Relaxed structures: Al2Ti2O7

Hydrostatic pressure was applied to Al2Ti2O7. The atoms and the lattice relaxed at each pressure.

Al2Ti2O7 (C2/c), relaxed in TM (VASP):
{"group": "C2/c", "cell": {"a": 6.662, "b": 7.991, "c": 10.243, "beta": 108.24}, "sites": [["Al", "8f", 0.0544, 0.3301, 0.4826], ["O", "4e", 0, 0.0127, 0.75], ["O", "8f", 0.0384, 0.4612, 0.6247], ["O", "8f", 0.1713, 0.2237, 0.1199], ["O", "8f", 0.2158, 0.154, 0.5796], ["Ti", "8f", 0.2356, 0.0265, 0.2015]]}

Al2Ti2O7 (C2/c), at 3 GPa, relaxed in r2SCAN (VASP):
{"group": "C2/c", "cell": {"a": 6.592, "b": 7.933, "c": 10.157, "beta": 108.07}, "sites": [["Al", "8f", 0.0537, 0.3297, 0.4829], ["O", "4e", 0, 0.0126, 0.75], ["O", "8f", 0.0393, 0.4618, 0.625], ["O", "8f", 0.1719, 0.223, 0.1195], ["O", "8f", 0.2157, 0.1541, 0.5799], ["Ti", "8f", 0.2359, 0.0262, 0.2012]]}

Al2Ti2O7 (C2/c), at 3 GPa, relaxed in PBEsol (VASP):
{"group": "C2/c", "cell": {"a": 6.563, "b": 7.954, "c": 10.142, "beta": 107.75}, "sites": [["Al", "8f", 0.0522, 0.3292, 0.4829], ["O", "4e", 0, 0.0106, 0.75], ["O", "8f", 0.0393, 0.4632, 0.6256], ["O", "8f", 0.175, 0.2219, 0.1189], ["O", "8f", 0.215, 0.1545, 0.5806], ["Ti", "8f", 0.2369, 0.0262, 0.201]]}

Al2Ti2O7 (C2/c), at 3 GPa, relaxed in TM (VASP):
{"group": "C2/c", "cell": {"a": 6.585, "b": 7.941, "c": 10.143, "beta": 108.06}, "sites": [["Al", "8f", 0.0535, 0.3301, 0.4816], ["O", "4e", 0, 0.0077, 0.75], ["O", "8f", 0.0343, 0.4587, 0.6249], ["O", "8f", 0.1778, 0.2324, 0.1253], ["O", "8f", 0.2082, 0.1486, 0.5739], ["Ti", "8f", 0.2376, 0.0298, 0.2007]]}

Al2Ti2O7 (C2/c), at 6 GPa, relaxed in r2SCAN (VASP):
{"group": "C2/c", "cell": {"a": 6.524, "b": 7.888, "c": 10.069, "beta": 107.93}, "sites": [["Al", "8f", 0.0529, 0.3297, 0.482], ["O", "4e", 0, 0.008, 0.75], ["O", "8f", 0.0355, 0.4595, 0.6252], ["O", "8f", 0.1778, 0.2309, 0.1247], ["O", "8f", 0.2087, 0.1491, 0.5747], ["Ti", "8f", 0.2377, 0.0291, 0.2006]]}

Al2Ti2O7 (C2/c), at 6 GPa, relaxed in PBEsol (VASP):
{"group": "C2/c", "cell": {"a": 6.502, "b": 7.902, "c": 10.053, "beta": 107.67}, "sites": [["Al", "8f", 0.0514, 0.3291, 0.482], ["O", "4e", 0, 0.0063, 0.75], ["O", "8f", 0.0359, 0.4608, 0.6257], ["O", "8f", 0.1811, 0.23, 0.1241], ["O", "8f", 0.2082, 0.1493, 0.5754], ["Ti", "8f", 0.2386, 0.0291, 0.2005]]}

Al2Ti2O7 (C2/c), at 6 GPa, relaxed in TM (VASP):
{"group": "C2/c", "cell": {"a": 6.543, "b": 7.851, "c": 10.042, "beta": 108.15}, "sites": [["Al", "8f", 0.0532, 0.3302, 0.4797], ["O", "4e", 0, 0.0066, 0.75], ["O", "8f", 0.0291, 0.4545, 0.6247], ["O", "8f", 0.1815, 0.2417, 0.1346], ["O", "8f", 0.1992, 0.1413, 0.5657], ["Ti", "8f", 0.2387, 0.0313, 0.2011]]}

Al2Ti2O7 (C2/c), at 12 GPa, relaxed in r2SCAN (VASP):
{"group": "C2/c", "cell": {"a": 6.637, "b": 7.324, "c": 9.821, "beta": 108.56}, "sites": [["Al", "8f", 0.0541, 0.3289, 0.4712], ["O", "4e", 0, 0.0388, 0.75], ["O", "8f", 0.0156, 0.4365, 0.6223], ["O", "8f", 0.163, 0.2541, 0.1724], ["O", "8f", 0.1851, 0.1188, 0.5437], ["Ti", "8f", 0.2385, 0.0139, 0.2124]]}

Al2Ti2O7 (C2/c), at 12 GPa, relaxed in PBEsol (VASP):
{"group": "C2/c", "cell": {"a": 6.634, "b": 7.286, "c": 9.754, "beta": 108.32}, "sites": [["Al", "8f", 0.0532, 0.3282, 0.4698], ["O", "4e", 0, 0.0382, 0.75], ["O", "8f", 0.0131, 0.4347, 0.6229], ["O", "8f", 0.1649, 0.2563, 0.1767], ["O", "8f", 0.1828, 0.1154, 0.5408], ["Ti", "8f", 0.2396, 0.0128, 0.2129]]}

Al2Ti2O7 (C2/c), at 12 GPa, relaxed in TM (VASP):
{"group": "C2/c", "cell": {"a": 6.663, "b": 7.286, "c": 9.743, "beta": 108.24}, "sites": [["Al", "8f", 0.0544, 0.3287, 0.4697], ["O", "4e", 0, 0.042, 0.75], ["O", "8f", 0.0104, 0.4323, 0.6222], ["O", "8f", 0.1616, 0.2586, 0.1779], ["O", "8f", 0.1813, 0.1136, 0.5372], ["Ti", "8f", 0.2397, 0.0127, 0.2125]]}
